Relaxed structures: Si

In pure Si, one Si atom in 64 was replaced by Co or Ni. All runs used one cell of 64 atoms, in which the atoms and the lattice relaxed.

Co substituting for Si in Si (Ia-3), 1 in 64, relaxed in r2SCAN (our DFT code):
{"group": "R3", "cell": {"a": 18.766, "c": 11.413}, "sites": [["Co", "3a", 0, 0, 0.1421], ["Si", "3a", 0, 0, 0.3707], ["Si", "3a", 0, 0, 0.5803], ["Si", "3a", 0, 0, 0.9481], ["Si", "9b", 0.0003, 0.4998, 0.602], ["Si", "9b", 0.0019, 0.5002, 0.8976], ["Si", "9b", 0.002, 0.5013, 0.3988], ["Si", "9b", 0.0121, 0.1256, 0.1272], ["Si", "9b", 0.0141, 0.6318, 0.6324], ["Si", "9b", 0.0159, 0.1313, 0.628], ["Si", "9b", 0.0173, 0.6334, 0.1339], ["Si", "9b", 0.0341, 0.2145, 0.9639], ["Si", "9b", 0.0349, 0.2178, 0.465], ["Si", "9b", 0.0486, 0.8519, 0.1979], ["Si", "9b", 0.0487, 0.8513, 0.7039], ["Si", "9b", 0.0489, 0.3486, 0.1983], ["Si", "9b", 0.0517, 0.3509, 0.6981], ["Si", "9b", 0.1292, 0.1148, 0.875], ["Si", "9b", 0.1354, 0.117, 0.367], ["Si", "9b", 0.1487, 0.7009, 0.7003], ["Si", "9b", 0.152, 0.7021, 0.203], ["Si", "9b", 0.1669, 0.8323, 0.4345], ["Si", "9b", 0.1806, 0.4658, 0.962], ["Si", "9b", 0.1863, 0.4698, 0.4641]]}

Co substituting for Si in Si (Ia-3), 1 in 64, relaxed in PBEsol (our DFT code):
{"group": "R3", "cell": {"a": 18.629, "c": 11.337}, "sites": [["Co", "3a", 0, 0, 0.8956], ["Si", "3a", 0, 0, 0.1068], ["Si", "3a", 0, 0, 0.3205], ["Si", "3a", 0, 0, 0.701], ["Si", "9b", 0.0009, 0.5002, 0.3549], ["Si", "9b", 0.0022, 0.5013, 0.1486], ["Si", "9b", 0.0036, 0.5016, 0.6463], ["Si", "9b", 0.0077, 0.1221, 0.8761], ["Si", "9b", 0.0135, 0.6315, 0.3831], ["Si", "9b", 0.0151, 0.1301, 0.3749], ["Si", "9b", 0.0167, 0.633, 0.8847], ["Si", "9b", 0.0347, 0.2122, 0.7125], ["Si", "9b", 0.0352, 0.2192, 0.2152], ["Si", "9b", 0.0476, 0.3456, 0.9499], ["Si", "9b", 0.0483, 0.854, 0.9484], ["Si", "9b", 0.0483, 0.851, 0.4547], ["Si", "9b", 0.0524, 0.3519, 0.4477], ["Si", "9b", 0.1272, 0.1153, 0.6262], ["Si", "9b", 0.1358, 0.1163, 0.1191], ["Si", "9b", 0.1503, 0.7017, 0.4516], ["Si", "9b", 0.1532, 0.7035, 0.9552], ["Si", "9b", 0.1674, 0.8319, 0.1861], ["Si", "9b", 0.1776, 0.4642, 0.7113], ["Si", "9b", 0.1874, 0.471, 0.2122]]}

Co substituting for Si in Si (Ia-3), 1 in 64, relaxed in GAM (VASP):
{"group": "R3", "cell": {"a": 18.593, "c": 11.3}, "sites": [["Co", "3a", 0, 0, 0.1556], ["Si", "3a", 0, 0, 0.3753], ["Si", "3a", 0, 0, 0.5815], ["Si", "3a", 0, 0, 0.9572], ["Si", "9b", 0.0007, 0.5003, 0.6017], ["Si", "9b", 0.0023, 0.5012, 0.3992], ["Si", "9b", 0.0025, 0.5007, 0.8967], ["Si", "9b", 0.0099, 0.1252, 0.124], ["Si", "9b", 0.016, 0.6328, 0.6341], ["Si", "9b", 0.0163, 0.1316, 0.6274], ["Si", "9b", 0.0178, 0.6339, 0.135], ["Si", "9b", 0.0337, 0.2145, 0.962], ["Si", "9b", 0.0349, 0.2179, 0.4636], ["Si", "9b", 0.0485, 0.852, 0.705], ["Si", "9b", 0.0495, 0.3491, 0.197], ["Si", "9b", 0.0496, 0.8553, 0.1965], ["Si", "9b", 0.0517, 0.3514, 0.697], ["Si", "9b", 0.1283, 0.1137, 0.8771], ["Si", "9b", 0.1348, 0.1161, 0.3658], ["Si", "9b", 0.1503, 0.7017, 0.7017], ["Si", "9b", 0.1523, 0.7023, 0.203], ["Si", "9b", 0.1665, 0.8319, 0.4329], ["Si", "9b", 0.181, 0.4658, 0.9605], ["Si", "9b", 0.1875, 0.4702, 0.4634]]}

Co substituting for Si in Si (Ia-3), 1 in 64, relaxed in r2SCAN+rVV10 (our DFT code):
{"group": "R3", "cell": {"a": 18.73, "c": 11.391}, "sites": [["Co", "3a", 0, 0, 0.1429], ["Si", "3a", 0, 0, 0.3695], ["Si", "3a", 0, 0, 0.5797], ["Si", "3a", 0, 0, 0.9484], ["Si", "9b", 0.0003, 0.4998, 0.6024], ["Si", "9b", 0.002, 0.5003, 0.8973], ["Si", "9b", 0.002, 0.5014, 0.3987], ["Si", "9b", 0.0118, 0.1253, 0.1271], ["Si", "9b", 0.014, 0.6317, 0.6323], ["Si", "9b", 0.0158, 0.1312, 0.6277], ["Si", "9b", 0.0172, 0.6334, 0.1339], ["Si", "9b", 0.0341, 0.2144, 0.9638], ["Si", "9b", 0.035, 0.2178, 0.4649], ["Si", "9b", 0.0485, 0.8519, 0.198], ["Si", "9b", 0.0486, 0.8512, 0.7041], ["Si", "9b", 0.0488, 0.3484, 0.1983], ["Si", "9b", 0.0517, 0.3508, 0.6981], ["Si", "9b", 0.129, 0.1148, 0.8751], ["Si", "9b", 0.1354, 0.117, 0.3673], ["Si", "9b", 0.1489, 0.701, 0.7004], ["Si", "9b", 0.1521, 0.7022, 0.2033], ["Si", "9b", 0.1669, 0.8323, 0.4347], ["Si", "9b", 0.1804, 0.4657, 0.9618], ["Si", "9b", 0.1862, 0.4698, 0.4639]]}

Co substituting for Si in Si (Ia-3), 1 in 64, relaxed in HSE06 (our DFT code):
{"group": "R3", "cell": {"a": 18.691, "c": 11.376}, "sites": [["Co", "3a", 0, 0, 0.1443], ["Si", "3a", 0, 0, 0.3709], ["Si", "3a", 0, 0, 0.5801], ["Si", "3a", 0, 0, 0.95], ["Si", "9b", 0.0003, 0.4996, 0.6031], ["Si", "9b", 0.0026, 0.5002, 0.8971], ["Si", "9b", 0.0027, 0.5019, 0.3999], ["Si", "9b", 0.0106, 0.1243, 0.1257], ["Si", "9b", 0.0142, 0.6317, 0.6328], ["Si", "9b", 0.0162, 0.1314, 0.6271], ["Si", "9b", 0.0172, 0.6335, 0.1343], ["Si", "9b", 0.0338, 0.2144, 0.9634], ["Si", "9b", 0.0356, 0.218, 0.4642], ["Si", "9b", 0.048, 0.8513, 0.7049], ["Si", "9b", 0.0483, 0.8528, 0.1977], ["Si", "9b", 0.0487, 0.3486, 0.1972], ["Si", "9b", 0.0518, 0.3504, 0.6976], ["Si", "9b", 0.1292, 0.1141, 0.8758], ["Si", "9b", 0.1354, 0.1169, 0.368], ["Si", "9b", 0.1491, 0.7015, 0.7009], ["Si", "9b", 0.1521, 0.7026, 0.2035], ["Si", "9b", 0.1668, 0.832, 0.4342], ["Si", "9b", 0.1806, 0.4661, 0.9611], ["Si", "9b", 0.1858, 0.4698, 0.463]]}

Ni substituting for Si in Si (Ia-3), 1 in 64, relaxed in r2SCAN (our DFT code):
{"group": "R3", "cell": {"a": 18.784, "c": 11.406}, "sites": [["Ni", "3a", 0, 0, 0.1391], ["Si", "3a", 0, 0, 0.3704], ["Si", "3a", 0, 0, 0.5811], ["Si", "3a", 0, 0, 0.9447], ["Si", "9b", 0.001, 0.5002, 0.8973], ["Si", "9b", 0.0019, 0.5011, 0.3987], ["Si", "9b", 0.0127, 0.1274, 0.1273], ["Si", "9b", 0.0146, 0.6321, 0.6329], ["Si", "9b", 0.0157, 0.1313, 0.6283], ["Si", "9b", 0.0175, 0.6336, 0.1344], ["Si", "9b", 0.0342, 0.2155, 0.9642], ["Si", "9b", 0.0349, 0.2178, 0.4651], ["Si", "9b", 0.049, 0.8516, 0.7042], ["Si", "9b", 0.0493, 0.3486, 0.1985], ["Si", "9b", 0.0497, 0.8521, 0.1975], ["Si", "9b", 0.051, 0.3503, 0.6984], ["Si", "9b", 0.1296, 0.115, 0.875], ["Si", "9b", 0.135, 0.117, 0.3661], ["Si", "9b", 0.149, 0.701, 0.7009], ["Si", "9b", 0.1523, 0.7016, 0.2029], ["Si", "9b", 0.1665, 0.3334, 0.9354], ["Si", "9b", 0.1667, 0.8322, 0.4346], ["Si", "9b", 0.1806, 0.4658, 0.962], ["Si", "9b", 0.186, 0.4697, 0.4646]]}

Ni substituting for Si in Si (Ia-3), 1 in 64, relaxed in PBEsol (our DFT code):
{"group": "R3", "cell": {"a": 18.65, "c": 11.329}, "sites": [["Ni", "3a", 0, 0, 0.144], ["Si", "3a", 0, 0, 0.3577], ["Si", "3a", 0, 0, 0.5727], ["Si", "3a", 0, 0, 0.9483], ["Si", "9b", 0.0003, 0.5, 0.6044], ["Si", "9b", 0.0021, 0.5011, 0.3979], ["Si", "9b", 0.0023, 0.5014, 0.896], ["Si", "9b", 0.0091, 0.1245, 0.126], ["Si", "9b", 0.0137, 0.6317, 0.6335], ["Si", "9b", 0.0145, 0.1301, 0.6254], ["Si", "9b", 0.017, 0.6332, 0.1352], ["Si", "9b", 0.0348, 0.2137, 0.9627], ["Si", "9b", 0.0352, 0.2191, 0.4653], ["Si", "9b", 0.0481, 0.3457, 0.1999], ["Si", "9b", 0.0488, 0.8517, 0.705], ["Si", "9b", 0.0494, 0.8537, 0.198], ["Si", "9b", 0.0515, 0.3508, 0.6981], ["Si", "9b", 0.1276, 0.1153, 0.8763], ["Si", "9b", 0.1354, 0.1164, 0.3678], ["Si", "9b", 0.1503, 0.7016, 0.702], ["Si", "9b", 0.1537, 0.7027, 0.205], ["Si", "9b", 0.1673, 0.8318, 0.4364], ["Si", "9b", 0.1777, 0.4645, 0.9612], ["Si", "9b", 0.187, 0.4708, 0.463]]}

Ni substituting for Si in Si (Ia-3), 1 in 64, relaxed in GAM (VASP):
{"group": "R3", "cell": {"a": 18.616, "c": 11.295}, "sites": [["Ni", "3a", 0, 0, 0.9048], ["Si", "3a", 0, 0, 0.1253], ["Si", "3a", 0, 0, 0.3322], ["Si", "3a", 0, 0, 0.7057], ["Si", "9b", 0, 0.5, 0.3514], ["Si", "9b", 0.0016, 0.5007, 0.6466], ["Si", "9b", 0.0022, 0.5011, 0.1489], ["Si", "9b", 0.0109, 0.1274, 0.8736], ["Si", "9b", 0.0161, 0.6328, 0.3844], ["Si", "9b", 0.0161, 0.1316, 0.3776], ["Si", "9b", 0.018, 0.6339, 0.8853], ["Si", "9b", 0.0339, 0.2159, 0.7119], ["Si", "9b", 0.0349, 0.2181, 0.2138], ["Si", "9b", 0.0488, 0.8523, 0.4552], ["Si", "9b", 0.0498, 0.3491, 0.9474], ["Si", "9b", 0.0505, 0.8552, 0.9462], ["Si", "9b", 0.051, 0.3506, 0.4473], ["Si", "9b", 0.1285, 0.1138, 0.6273], ["Si", "9b", 0.1347, 0.1161, 0.1149], ["Si", "9b", 0.1502, 0.7017, 0.452], ["Si", "9b", 0.1525, 0.7017, 0.9527], ["Si", "9b", 0.1665, 0.8318, 0.183], ["Si", "9b", 0.181, 0.466, 0.7105], ["Si", "9b", 0.1874, 0.4702, 0.2139]]}

Ni substituting for Si in Si (Ia-3), 1 in 64, relaxed in r2SCAN+rVV10 (our DFT code):
{"group": "R3", "cell": {"a": 18.748, "c": 11.383}, "sites": [["Ni", "3a", 0, 0, 0.1399], ["Si", "3a", 0, 0, 0.3692], ["Si", "3a", 0, 0, 0.5806], ["Si", "3a", 0, 0, 0.945], ["Si", "9b", 0.0011, 0.5003, 0.8971], ["Si", "9b", 0.0019, 0.5011, 0.3985], ["Si", "9b", 0.0123, 0.1271, 0.1272], ["Si", "9b", 0.0144, 0.632, 0.6329], ["Si", "9b", 0.0155, 0.1311, 0.6281], ["Si", "9b", 0.0173, 0.6335, 0.1343], ["Si", "9b", 0.0342, 0.2154, 0.9641], ["Si", "9b", 0.035, 0.2178, 0.465], ["Si", "9b", 0.0489, 0.8515, 0.7043], ["Si", "9b", 0.0492, 0.3484, 0.1985], ["Si", "9b", 0.0496, 0.8522, 0.1976], ["Si", "9b", 0.051, 0.3502, 0.6984], ["Si", "9b", 0.1294, 0.115, 0.875], ["Si", "9b", 0.135, 0.117, 0.3664], ["Si", "9b", 0.1492, 0.7011, 0.701], ["Si", "9b", 0.1524, 0.7017, 0.2031], ["Si", "9b", 0.1665, 0.3334, 0.9357], ["Si", "9b", 0.1668, 0.8322, 0.4349], ["Si", "9b", 0.1804, 0.4658, 0.9619], ["Si", "9b", 0.1859, 0.4697, 0.4644]]}

Ni substituting for Si in Si (Ia-3), 1 in 64, relaxed in HSE06 (our DFT code):
{"group": "R3", "cell": {"a": 18.71, "c": 11.366}, "sites": [["Ni", "3a", 0, 0, 0.1421], ["Si", "3a", 0, 0, 0.3726], ["Si", "3a", 0, 0, 0.5824], ["Si", "3a", 0, 0, 0.9475], ["Si", "9b", 0.0014, 0.5001, 0.897], ["Si", "9b", 0.0022, 0.5014, 0.3985], ["Si", "9b", 0.0121, 0.1271, 0.1261], ["Si", "9b", 0.014, 0.6317, 0.6328], ["Si", "9b", 0.0157, 0.1313, 0.6278], ["Si", "9b", 0.0173, 0.6335, 0.1345], ["Si", "9b", 0.0344, 0.2154, 0.9631], ["Si", "9b", 0.0355, 0.2176, 0.4644], ["Si", "9b", 0.0485, 0.8514, 0.705], ["Si", "9b", 0.0492, 0.3487, 0.1974], ["Si", "9b", 0.0493, 0.8522, 0.1977], ["Si", "9b", 0.0512, 0.3502, 0.6976], ["Si", "9b", 0.1293, 0.1149, 0.8761], ["Si", "9b", 0.1349, 0.117, 0.3668], ["Si", "9b", 0.149, 0.7012, 0.7013], ["Si", "9b", 0.1526, 0.7021, 0.2034], ["Si", "9b", 0.1665, 0.3336, 0.9356], ["Si", "9b", 0.1666, 0.8319, 0.4347], ["Si", "9b", 0.1805, 0.466, 0.9611], ["Si", "9b", 0.186, 0.4698, 0.464]]}
